Relaxed structures: WMo2Se6

One point defect at a time was put into a sheet of WMo2Se6: Mo-on-Se antisite (next to 2 Mo and 1 W); Mo vacancy (site 1 of 2); Se-on-Mo antisite (site 1 of 2). The perfect cell has 27 atoms. Its lattice was held, and the atoms relaxed.

A sheet of WMo2Se6, relaxed in PBEsol (GPAW):
27
Lattice="-9.8046 0 0 4.9023 -8.4922 0 0 0 16.3596" pbc="T T F"
Se -4.902 -6.609 6.512
Se -1.634 -6.609 6.512
Se 1.634 -6.609 6.512
Se -6.536 -3.773 6.512
Se -3.268 -3.773 6.512
Se 0 -3.773 6.512
Se -8.17 -0.941 6.516
Se -4.902 -0.941 6.516
Se -1.634 -0.941 6.516
Mo -3.268 -7.549 8.181
Mo 0 -7.549 8.181
Mo 3.268 -7.549 8.181
W -4.902 -4.724 8.181
W -1.634 -4.724 8.181
W 1.634 -4.724 8.181
Mo -6.536 -1.881 8.181
Mo -3.268 -1.881 8.181
Mo 0 -1.881 8.181
Se -4.902 -6.609 9.85
Se -1.634 -6.609 9.85
Se 1.634 -6.609 9.85
Se -6.536 -3.773 9.849
Se -3.268 -3.773 9.849
Se 0 -3.773 9.849
Se -8.17 -0.941 9.845
Se -4.902 -0.941 9.845
Se -1.634 -0.941 9.845

A neutral Mo-on-Se antisite (next to 2 Mo and 1 W) in a sheet of WMo2Se6, 27-atom cell, spin-polarized, relaxed in PBEsol (GPAW):
27
Lattice="-9.8046 0 0 4.9023 -8.4922 0 0 0 16.3596" pbc="T T F"
Se -4.902 -6.621 6.379
Se -1.612 -6.621 6.509
Se 1.612 -6.621 6.509
Se -6.568 -3.751 6.498
Se -3.237 -3.751 6.498
Se 0 -3.765 6.505
Se -8.165 -0.95 6.527
Se -1.639 -0.95 6.527
Se -4.902 -0.956 6.565
Mo -3.324 -7.501 8.134
Mo 3.324 -7.501 8.134
W -4.902 -4.795 8.088
Mo 0 -7.56 8.211
W -1.621 -4.735 8.171
W 1.621 -4.735 8.171
Mo -6.542 -1.89 8.215
Mo -3.263 -1.89 8.215
Mo 0 -1.886 8.189
Se -6.511 -3.882 9.842
Se -3.294 -3.882 9.842
Se 0 -3.782 9.847
Se -1.71 -6.603 9.855
Se 1.71 -6.603 9.855
Se -4.902 -0.953 9.881
Se -8.223 -0.873 9.854
Se -1.581 -0.873 9.854
Mo -4.902 -6.468 10.004

A neutral Mo vacancy (site 1 of 2) in a sheet of WMo2Se6, 27-atom cell, relaxed in PBEsol (GPAW):
26
Lattice="-9.8046 0 0 4.9023 -8.4922 0 0 0 16.3596" pbc="T T F"
Se 1.634 -6.565 6.434
Se -3.268 -3.86 6.546
Se -6.571 -3.752 6.484
Se 0.035 -3.752 6.484
Se -4.893 -0.959 6.506
Se -1.644 -0.959 6.506
Se -4.954 -6.645 6.59
Se -1.582 -6.645 6.59
Se -8.17 -0.775 6.635
Mo 0.125 -7.576 8.181
Mo 3.143 -7.576 8.181
W -4.995 -4.74 8.181
W -1.542 -4.74 8.181
W 1.634 -4.716 8.181
Mo -6.508 -1.879 8.181
Mo -3.268 -1.916 8.181
Mo -0.028 -1.879 8.181
Se -8.17 -0.775 9.726
Se -4.954 -6.645 9.771
Se -1.582 -6.645 9.771
Se -3.268 -3.86 9.815
Se 1.634 -6.565 9.927
Se -6.571 -3.752 9.877
Se 0.035 -3.752 9.877
Se -4.893 -0.959 9.855
Se -1.644 -0.959 9.855

A neutral Se-on-Mo antisite (site 1 of 2) in a sheet of WMo2Se6, 27-atom cell, relaxed in PBEsol (GPAW):
27
Lattice="-9.8046 0 0 4.9023 -8.4922 0 0 0 16.3596" pbc="T T F"
Se -5.013 -6.463 6.448
Se -8.103 -1.088 6.445
Se 1.636 -6.591 6.489
Se -6.556 -3.764 6.473
Se -3.242 -3.772 6.526
Se 0.023 -3.767 6.488
Se -4.87 -0.928 6.521
Se -1.606 -0.922 6.517
Se -1.584 -6.579 6.553
Se -3.861 -7.9 8.182
Mo 0.048 -7.529 8.182
Mo 3.237 -7.498 8.182
W -1.564 -4.717 8.182
W 1.643 -4.713 8.182
W -4.941 -4.625 8.182
Mo -6.464 -1.935 8.182
Mo -3.236 -1.872 8.182
Mo 0.031 -1.922 8.182
Se -1.584 -6.579 9.81
Se -3.242 -3.772 9.837
Se -4.87 -0.928 9.843
Se -1.606 -0.922 9.846
Se 1.636 -6.591 9.874
Se -5.013 -6.463 9.915
Se -6.556 -3.764 9.89
Se 0.023 -3.767 9.875
Se -8.103 -1.088 9.919
